Relaxed structures: KLaTi2O6

One point defect at a time was put into KLaTi2O6: K vacancy; Ti vacancy; La vacancy. The perfect cell has 40 atoms. Its lattice was held, and the atoms relaxed.

A neutral La vacancy in KLaTi2O6 (P4/mmm), 40-atom cell, spin-polarized, relaxed in LDA (Quantum ESPRESSO):
{"group": "I4/mmm", "cell": {"a": 7.698, "c": 15.484}, "sites": [["K", "4d", 0, 0.5, 0.25], ["K", "4e", 0, 0, 0.2497], ["La", "2b", 0, 0, 0.5], ["La", "4c", 0, 0.5, 0], ["O", "8f", 0.25, 0.25, 0.25], ["O", "8h", 0.2441, 0.2441, 0.5], ["O", "16n", 0, 0.2463, 0.385], ["O", "16n", 0, 0.2638, 0.1191], ["Ti", "16m", 0.2459, 0.2459, 0.127]]}
